Relaxed structures: BaNiRuGe2

Films of BaNiRuGe2 with (100) faces were cut to different thicknesses. Each has the bulk's composition, and bare surfaces. The in-plane lattice was held at the bulk's, and all atoms relaxed.

BaNiRuGe2 (I-4m2), relaxed in PBEsol:
{"group": "I-4m2", "cell": {"a": 4.042, "c": 12.202}, "sites": [["Ba", "2a", 0, 0, 0], ["Ge", "4e", 0, 0, 0.3536], ["Ni", "2d", 0, 0.5, 0.75], ["Ru", "2c", 0, 0.5, 0.25]]}

BaNiRuGe2 (I-4m2), relaxed in r2SCAN+rVV10:
{"group": "I-4m2", "cell": {"a": 4.043, "c": 12.509}, "sites": [["Ba", "2a", 0, 0, 0], ["Ge", "4e", 0, 0, 0.3508], ["Ni", "2d", 0, 0.5, 0.75], ["Ru", "2c", 0, 0.5, 0.25]]}

The (100) surface of BaNiRuGe2 (I-4m2), 4.0 Å film, relaxed in r2SCAN:
10
Lattice="12.6714 0 0 0 4.0532 0 0 0 15.0209" pbc="T T F"
Ge 2.759 2.027 5.653
Ge 10.104 2.027 6.245
Ni 3.313 0 6.454
Ru 9.136 0 7.028
Ba 0.03 0 7.49
Ba 6.366 2.027 7.531
Ru 2.801 2.027 7.992
Ni 9.649 2.027 8.567
Ge 3.768 0 8.775
Ge 9.095 0 9.368

The (100) surface of BaNiRuGe2 (I-4m2), 4.0 Å film, relaxed in PBEsol:
10
Lattice="12.2021 0 0 0 4.0417 0 0 0 15.0209" pbc="T T F"
Ge 2.669 2.021 5.719
Ge 9.735 2.021 6.128
Ni 3.2 0 6.556
Ru 8.806 0 6.947
Ba 6.095 2.021 7.433
Ba 12.196 0 7.588
Ru 2.705 2.021 8.074
Ni 9.301 2.021 8.464
Ge 3.634 0 8.893
Ge 8.77 0 9.302

The (100) surface of BaNiRuGe2 (I-4m2), 4.0 Å film, relaxed in r2SCAN+rVV10:
10
Lattice="12.5089 0 0 0 4.0427 0 0 0 15.0209" pbc="T T F"
Ge 2.749 2.021 5.719
Ge 9.965 2.021 6.157
Ni 3.294 0 6.534
Ru 9.013 0 6.96
Ba 12.506 0 7.524
Ba 6.252 2.021 7.497
Ru 2.758 2.021 8.061
Ni 9.548 2.021 8.487
Ge 3.711 0 8.863
Ge 9.003 0 9.302

The (100) surface of BaNiRuGe2 (I-4m2), 6.1 Å film, relaxed in r2SCAN:
15
Lattice="12.6714 0 0 0 4.0532 0 0 0 17.0418" pbc="T T F"
Ba 6.474 2.027 6.144
Ge 10.227 2.027 6.294
Ge 2.393 2.027 6.493
Ni 3.328 0 6.892
Ru 9.364 0 6.948
Ge 4.992 0 8.521
Ge 7.589 0 8.521
Ba 12.642 0 8.521
Ru 3.661 2.027 8.521
Ni 8.915 2.027 8.521
Ru 9.364 0 10.094
Ni 3.328 0 10.15
Ge 2.393 2.027 10.548
Ge 10.227 2.027 10.747
Ba 6.474 2.027 10.898

The (100) surface of BaNiRuGe2 (I-4m2), 6.1 Å film, relaxed in PBEsol:
15
Lattice="12.2021 0 0 0 4.0417 0 0 0 17.0418" pbc="T T F"
Ba 6.256 2.021 6.184
Ge 9.965 2.021 6.288
Ge 2.201 2.021 6.478
Ni 3.122 0 6.9
Ru 9.087 0 6.951
Ge 4.782 0 8.521
Ge 7.32 0 8.521
Ba 12.143 0 8.521
Ru 3.455 2.021 8.521
Ni 8.653 2.021 8.521
Ni 3.122 0 10.142
Ru 9.087 0 10.091
Ge 2.201 2.021 10.564
Ge 9.965 2.021 10.754
Ba 6.256 2.021 10.857

The (100) surface of BaNiRuGe2 (I-4m2), 6.1 Å film, relaxed in r2SCAN+rVV10:
15
Lattice="12.5089 0 0 0 4.0427 0 0 0 17.0418" pbc="T T F"
Ba 6.382 2.021 6.143
Ge 10.131 2.021 6.291
Ge 2.339 2.021 6.484
Ni 3.271 0 6.89
Ru 9.264 0 6.949
Ge 4.924 0 8.521
Ge 7.492 0 8.521
Ba 12.472 0 8.521
Ru 3.59 2.021 8.521
Ni 8.82 2.021 8.521
Ru 9.264 0 10.093
Ni 3.271 0 10.152
Ge 2.339 2.021 10.558
Ge 10.131 2.021 10.75
Ba 6.382 2.021 10.899

The (100) surface of BaNiRuGe2 (I-4m2), 8.1 Å film, relaxed in r2SCAN:
20
Lattice="12.6714 0 0 0 4.0532 0 0 0 19.0627" pbc="T T F"
Ge 2.985 2.027 6.546
Ba 6.403 2.027 6.508
Ge 10.11 2.027 6.678
Ru 8.979 0 7.146
Ni 3.676 0 7.235
Ba 0.134 0 7.534
Ni 8.859 2.027 8.832
Ru 3.474 2.027 8.9
Ge 7.617 0 9.087
Ge 4.785 0 9.326
Ge 11.12 2.027 9.737
Ge 1.281 2.027 9.976
Ni 2.523 0 10.23
Ru 9.81 0 10.163
Ba 6.47 2.027 11.529
Ni 10.012 2.027 11.828
Ru 2.643 2.027 11.917
Ge 3.775 0 12.385
Ge 9.32 0 12.517
Ba 0.068 0 12.554

The (100) surface of BaNiRuGe2 (I-4m2), 8.1 Å film, relaxed in PBEsol:
20
Lattice="12.2021 0 0 0 4.0417 0 0 0 19.0627" pbc="T T F"
Ba 6.193 2.021 6.492
Ge 2.845 2.021 6.554
Ge 9.754 2.021 6.694
Ni 3.574 0 7.239
Ru 8.648 0 7.191
Ba 0.154 0 7.519
Ru 3.349 2.021 8.909
Ni 8.488 2.021 8.856
Ge 7.26 0 9.113
Ge 4.645 0 9.345
Ge 10.746 2.021 9.718
Ge 1.159 2.021 9.95
Ni 2.387 0 10.206
Ru 9.45 0 10.153
Ba 6.255 2.021 11.543
Ni 9.675 2.021 11.824
Ru 2.547 2.021 11.871
Ge 3.653 0 12.369
Ge 8.946 0 12.509
Ba 0.092 0 12.571

The (100) surface of BaNiRuGe2 (I-4m2), 8.1 Å film, relaxed in r2SCAN+rVV10:
20
Lattice="12.5089 0 0 0 4.0427 0 0 0 19.0627" pbc="T T F"
Ge 2.929 2.021 6.547
Ba 6.324 2.021 6.49
Ge 9.984 2.021 6.671
Ni 3.637 0 7.233
Ru 8.862 0 7.156
Ba 0.14 0 7.523
Ni 8.742 2.021 8.837
Ru 3.43 2.021 8.9
Ge 7.495 0 9.09
Ge 4.747 0 9.316
Ge 11.001 2.021 9.747
Ge 1.24 2.021 9.973
Ni 2.488 0 10.225
Ru 9.685 0 10.163
Ba 6.394 2.021 11.539
Ni 9.892 2.021 11.829
Ru 2.608 2.021 11.906
Ge 3.73 0 12.392
Ge 9.183 0 12.515
Ba 0.069 0 12.572
